Orthorhombic Ru5Al6 from first principles

This crystal was modelled from Ir5Al6 (Immm) by replacing Ir by Pt, then replacing Pt by Ru.

How was it computed?
r2SCAN: meta-GGA DFT (our DFT code), gave the structure
HSE06: hybrid DFT (our DFT code), relaxed for itself
PBEsol: plane-wave DFT (our DFT code), relaxed for itself
PET-OMat-S: machine-learned potential, relaxed for itself

Computing times, on virtual CPUs of a shared AMD EPYC server
Method | k-points | One run
r2SCAN (our DFT code) | 8×8×8 | 93 s on 1 CPU
r2SCAN (GPAW) | 8×8×8 | not given
PBEsol (our DFT code) | 8×8×8 | 53 s on 1 CPU
r2SCAN+rVV10 (our DFT code) | 8×8×8 | 58 s on 1 CPU
HSE06 (our DFT code) | 8×8×8 | 1.9 min on 12 CPUs
PET-OMat-S | n/a | under 1 s on 1 CPU
One run is the wall time to compute the 11-atom cell from scratch, at fixed geometry with those k-points, plus any analysis of its bands, orbitals and charges, which differs between methods.

HSE06 tends to make a metal's bands too wide and its moments too large, so a GGA is often nearer to measurement. The density of states is a broadened average over interpolated bands, and can be 20% or more from the value at the Fermi level itself.

Where are the atoms?
The crystal is orthorhombic, Immm (No. 71), with a = 4.177 Å, b = 6.016 Å, c = 12.470 Å. Its sites are Al 4h (1/2, 0.245, 0), 8l (0, 0.248, 0.1670); Ru 2a (0, 0, 0), 4i (0, 0, 0.3391), 4j (1/2, 0, 0.1671).

What does the calculation predict?
Formation energy (eV/atom): r2SCAN gives −0.633, HSE06 gives −0.750, PBEsol gives −0.546, PET-OMat-S gives −0.565
Volume per atom (Å³): r2SCAN gives 14.25, HSE06 gives 14.13, PBEsol gives 14.12, PET-OMat-S gives 14.56
Bulk modulus (GPa): PBEsol gives 184, PET-OMat-S gives 167
Density of states within 0.4 eV of E_F (states/eV per atom): r2SCAN gives 0.67, HSE06 gives 0.38, PBEsol gives 0.74
Shear modulus (GPa): PBEsol gives 92, PET-OMat-S gives 81
Debye temperature from elasticity (K): PBEsol gives 494, PET-OMat-S gives 464
Highest phonon at Γ (cm⁻¹): PBEsol gives 363, PET-OMat-S gives 349

It has no band gap in r2SCAN, and the states at the Fermi level are mainly Ru d. It has none in HSE06 either.

What is known of its stability?
At 0 K, PBEsol finds no imaginary vibration at the zone centre.